Relaxed structures: AgInS2

In AgInS2, one In atom in 8 was replaced by Zr or Tl. All runs used one cell of 32 atoms, in which the atoms and the lattice relaxed.

Zr substituting for In in AgInS2 (I-42d), 1 in 8, spin-polarized, relaxed in r2SCAN:
{"group": "I-4", "cell": {"a": 8.308, "c": 22.925}, "sites": [["Ag", "4e", 0, 0, 0.2496], ["Ag", "4f", 0, 0.5, 0.5012], ["Ag", "8g", 0.2431, 0.2558, 0.6263], ["In", "2a", 0, 0, 0], ["In", "2b", 0, 0, 0.5], ["In", "2c", 0, 0.5, 0.25], ["In", "8g", 0.243, 0.2562, 0.3765], ["S", "8g", 0.002, 0.7441, 0.1876], ["S", "8g", 0.0027, 0.7547, 0.4379], ["S", "8g", 0.0092, 0.2435, 0.9373], ["S", "8g", 0.0129, 0.7418, 0.6881], ["Zr", "2d", 0, 0.5, 0.75]]}

Zr substituting for In in AgInS2 (I-42d), 1 in 8, spin-polarized, relaxed in PBEsol:
{"group": "I-4", "cell": {"a": 8.193, "c": 22.868}, "sites": [["Ag", "4e", 0, 0, 0.2495], ["Ag", "4f", 0, 0.5, 0.0014], ["Ag", "8g", 0.2421, 0.2571, 0.6272], ["In", "2a", 0, 0, 0], ["In", "2b", 0, 0, 0.5], ["In", "2c", 0, 0.5, 0.25], ["In", "8g", 0.2421, 0.7461, 0.1228], ["S", "8g", 0.0014, 0.252, 0.1877], ["S", "8g", 0.0036, 0.2498, 0.9379], ["S", "8g", 0.0067, 0.7531, 0.4364], ["S", "8g", 0.0109, 0.7436, 0.6894], ["Zr", "2d", 0, 0.5, 0.75]]}

Zr substituting for In in AgInS2 (I-42d), 1 in 8, spin-polarized, relaxed in r2SCAN+rVV10:
{"group": "I-4", "cell": {"a": 8.26, "c": 22.824}, "sites": [["Ag", "4e", 0, 0, 0.2497], ["Ag", "4f", 0, 0.5, 0.5014], ["Ag", "8g", 0.2414, 0.257, 0.6268], ["In", "2a", 0, 0, 0], ["In", "2b", 0, 0, 0.5], ["In", "2c", 0, 0.5, 0.25], ["In", "8g", 0.2417, 0.2572, 0.3768], ["S", "8g", 0.0007, 0.7447, 0.1875], ["S", "8g", 0.0051, 0.7539, 0.4379], ["S", "8g", 0.0091, 0.244, 0.9372], ["S", "8g", 0.0138, 0.7431, 0.6881], ["Zr", "2d", 0, 0.5, 0.75]]}

Tl substituting for In in AgInS2 (I-42d), 1 in 8, relaxed in r2SCAN:
{"group": "I-4", "cell": {"a": 8.349, "c": 22.733}, "sites": [["Ag", "4e", 0, 0, 0.2502], ["Ag", "4f", 0, 0.5, 0.502], ["Ag", "8g", 0.2475, 0.2517, 0.124], ["In", "2a", 0, 0, 0], ["In", "2b", 0, 0, 0.5], ["In", "2c", 0, 0.5, 0.25], ["In", "8g", 0.2482, 0.2508, 0.3755], ["S", "8g", 0.0042, 0.7505, 0.6852], ["S", "8g", 0.0059, 0.2458, 0.4387], ["S", "8g", 0.0064, 0.2427, 0.9371], ["S", "8g", 0.0065, 0.744, 0.1876], ["Tl", "2d", 0, 0.5, 0.75]]}

Tl substituting for In in AgInS2 (I-42d), 1 in 8, relaxed in PBEsol:
{"group": "I-4", "cell": {"a": 8.216, "c": 22.738}, "sites": [["Ag", "4e", 0, 0, 0.2503], ["Ag", "4f", 0, 0.5, 0.502], ["Ag", "8g", 0.2474, 0.2522, 0.1241], ["In", "2a", 0, 0, 0], ["In", "2b", 0, 0, 0.5], ["In", "2c", 0, 0.5, 0.25], ["In", "8g", 0.2483, 0.2507, 0.3754], ["S", "8g", 0.0006, 0.7539, 0.6853], ["S", "8g", 0.0025, 0.2463, 0.937], ["S", "8g", 0.0026, 0.2496, 0.4387], ["S", "8g", 0.0028, 0.7478, 0.1876], ["Tl", "2d", 0, 0.5, 0.75]]}

Tl substituting for In in AgInS2 (I-42d), 1 in 8, relaxed in r2SCAN+rVV10:
{"group": "I-4", "cell": {"a": 8.306, "c": 22.602}, "sites": [["Ag", "4e", 0, 0, 0.25], ["Ag", "4f", 0, 0.5, 0.5022], ["Ag", "8g", 0.2471, 0.252, 0.124], ["In", "2a", 0, 0, 0], ["In", "2b", 0, 0, 0.5], ["In", "2c", 0, 0.5, 0.25], ["In", "8g", 0.2483, 0.2506, 0.3754], ["S", "8g", 0.0032, 0.7511, 0.6853], ["S", "8g", 0.0055, 0.2467, 0.4387], ["S", "8g", 0.0055, 0.2433, 0.937], ["S", "8g", 0.0059, 0.7447, 0.1876], ["Tl", "2d", 0, 0.5, 0.75]]}
